Relaxed structures: CrAlB3

In CrAlB3, every Cr atom was replaced by Mo or W. Each began in the structure of CrAlB3, and the atoms and the lattice relaxed within its symmetry.

WAlB3 (Cm), held on the lattice of CrAlB3, relaxed in PBEsol (VASP):
{"group": "Cm", "cell": {"a": 7.312, "b": 2.94, "c": 4.747, "beta": 118.74}, "sites": [["Al", "2a", 0.3582, 0, 0.5626], ["B", "2a", 0.1074, 0.5, 0.4436], ["B", "2a", 0.1838, 0.5, 0.8545], ["B", "2a", 0.3208, 0, 0.0741], ["W", "2a", 0.0299, 0, 0.0651]]}
